Relaxed structures: In

The outermost plane of In on both faces of a (001) film of In was replaced by Al, Sn or Au. The film has 6 atoms in its cell. They relaxed, at the in-plane lattice that an earlier step gave it.

A (001) film of In, about 14 Å thick, relaxed in PBE (VASP):
6
Lattice="3.4503 0 0 0 3.4503 0 0 0 24.4314" pbc="T T F"
In 1.725 1.725 6.405
In 0 0 8.724
In 1.725 1.725 10.989
In 0 0 13.443
In 1.725 1.725 15.708
In 0 0 18.026

A (001) film of In, about 14 Å thick, with Al for the outermost In, relaxed in PBE (VASP):
6
Lattice="3.4503 0 0 0 3.4503 0 0 0 24.5578" pbc="T T F"
Al 1.725 1.725 6.795
In 0 0 8.715
In 1.725 1.725 11.063
In 0 0 13.495
In 1.725 1.725 15.843
Al 0 0 17.762

A (001) film of In, about 14 Å thick, with Sn for the outermost In, relaxed in PBE (VASP):
6
Lattice="3.4503 0 0 0 3.4503 0 0 0 24.5578" pbc="T T F"
Sn 1.725 1.725 6.554
In 0 0 8.812
In 1.725 1.725 11.128
In 0 0 13.429
In 1.725 1.725 15.746
Sn 0 0 18.004

A (001) film of In, about 14 Å thick, with Au for the outermost In, relaxed in PBE (VASP):
6
Lattice="3.4503 0 0 0 3.4503 0 0 0 24.5578" pbc="T T F"
Au 1.725 1.725 7.175
In 0 0 8.625
In 1.725 1.725 11.068
In 0 0 13.489
In 1.725 1.725 15.933
Au 0 0 17.383
